Relaxed structures: CdMnTe2

Biaxial strain was applied to CdMnTe2 in the (001) plane. Positive strain is tensile. Indices refer to the conventional cell of the ordered crystal (Cm). On the cubic axes of the simpler crystal in which Mn and Cd aren't told apart, (001) is of the type {111}. The atoms and the rest of the lattice relaxed, so that the only stress is the imposed one.

CdMnTe2 (Cm), spin-polarized, relaxed in r2SCAN (VASP):
{"group": "Cm", "cell": {"a": 7.863, "b": 4.576, "c": 7.882, "beta": 109.44}, "sites": [["Cd", "2a", 0.0008, 0, 0.003], ["Mn", "2a", 0.4999, 0, 0.4968], ["Te", "2a", 0.1203, 0.5, 0.865], ["Te", "2a", 0.1291, 0, 0.3852]]}

CdMnTe2 (Cm), -2% biaxial strain in the (001) plane, spin-polarized, relaxed in r2SCAN (VASP):
{"group": "Cm", "cell": {"a": 7.705, "b": 4.484, "c": 7.988, "beta": 108.72}, "sites": [["Cd", "2a", 0.0036, 0, 0.0067], ["Mn", "2a", 0.4995, 0, 0.501], ["Te", "2a", 0.1206, 0.5, 0.8615], ["Te", "2a", 0.1264, 0, 0.3808]]}

CdMnTe2 (Cm), -2% biaxial strain in the (001) plane, spin-polarized, relaxed in PBEsol (VASP):
{"group": "Cm", "cell": {"a": 7.545, "b": 4.423, "c": 7.857, "beta": 108.69}, "sites": [["Cd", "2a", 0.0038, 0, 0.0087], ["Mn", "2a", 0.0001, 0.5, 0.4994], ["Te", "2a", 0.1173, 0.5, 0.857], ["Te", "2a", 0.1288, 0, 0.3849]]}

CdMnTe2 (Cm), -1% biaxial strain in the (001) plane, spin-polarized, relaxed in r2SCAN (VASP):
{"group": "Cm", "cell": {"a": 7.784, "b": 4.53, "c": 7.927, "beta": 109.05}, "sites": [["Cd", "2a", 0.0007, 0, 0.005], ["Mn", "2a", 0.001, 0.5, 0.4984], ["Te", "2a", 0.1192, 0.5, 0.8633], ["Te", "2a", 0.1291, 0, 0.3833]]}

CdMnTe2 (Cm), -1% biaxial strain in the (001) plane, spin-polarized, relaxed in PBEsol (VASP):
{"group": "Cm", "cell": {"a": 7.622, "b": 4.468, "c": 7.797, "beta": 109.03}, "sites": [["Cd", "2a", 0.0029, 0, 0.0067], ["Mn", "2a", 0.4995, 0, 0.4969], ["Te", "2a", 0.1179, 0.5, 0.8589], ["Te", "2a", 0.1297, 0, 0.3875]]}

CdMnTe2 (Cm), +1% biaxial strain in the (001) plane, spin-polarized, relaxed in r2SCAN (VASP):
{"group": "Cm", "cell": {"a": 7.941, "b": 4.622, "c": 7.824, "beta": 109.76}, "sites": [["Cd", "2a", 0.0015, 0, 0.0013], ["Mn", "2a", 0.4976, 0, 0.4942], ["Te", "2a", 0.1221, 0.5, 0.8667], ["Te", "2a", 0.1287, 0, 0.3877]]}

CdMnTe2 (Cm), +1% biaxial strain in the (001) plane, spin-polarized, relaxed in PBEsol (VASP):
{"group": "Cm", "cell": {"a": 7.776, "b": 4.558, "c": 7.681, "beta": 109.7}, "sites": [["Cd", "2a", 0.0017, 0, 0.0029], ["Mn", "2a", 0.4978, 0, 0.4922], ["Te", "2a", 0.1194, 0.5, 0.8625], ["Te", "2a", 0.1311, 0, 0.3925]]}

CdMnTe2 (Cm), +2% biaxial strain in the (001) plane, spin-polarized, relaxed in r2SCAN (VASP):
{"group": "Cm", "cell": {"a": 8.02, "b": 4.667, "c": 7.779, "beta": 110.02}, "sites": [["Cd", "2a", 0.0006, 0, 0.9993], ["Mn", "2a", 0.4974, 0, 0.493], ["Te", "2a", 0.1226, 0.5, 0.8684], ["Te", "2a", 0.1294, 0, 0.3892]]}

CdMnTe2 (Cm), +2% biaxial strain in the (001) plane, spin-polarized, relaxed in PBEsol (VASP):
{"group": "Cm", "cell": {"a": 7.853, "b": 4.604, "c": 7.626, "beta": 110.04}, "sites": [["Cd", "2a", 0.0012, 0, 0.001], ["Mn", "2a", 0.4969, 0, 0.4898], ["Te", "2a", 0.1201, 0.5, 0.8643], ["Te", "2a", 0.1318, 0, 0.3949]]}

CdMnTe2 (Cm), +2% biaxial strain in the (001) plane, other dimensions held, spin-polarized, relaxed in r2SCAN (VASP):
{"group": "Cm", "cell": {"a": 8.02, "b": 4.667, "c": 7.901, "beta": 109.8}, "sites": [["Cd", "2a", 0.0012, 0, 0.0008], ["Mn", "2a", 0.4981, 0, 0.4952], ["Te", "2a", 0.1221, 0.5, 0.8672], ["Te", "2a", 0.1286, 0, 0.3868]]}

CdMnTe2 (Cm), +2% biaxial strain in the (001) plane, other dimensions held, spin-polarized, relaxed in PBEsol (VASP):
{"group": "Cm", "cell": {"a": 7.853, "b": 4.604, "c": 7.756, "beta": 109.72}, "sites": [["Cd", "2a", 0.0015, 0, 0.0022], ["Mn", "2a", 0.498, 0, 0.4932], ["Te", "2a", 0.1197, 0.5, 0.8632], ["Te", "2a", 0.1308, 0, 0.3915]]}
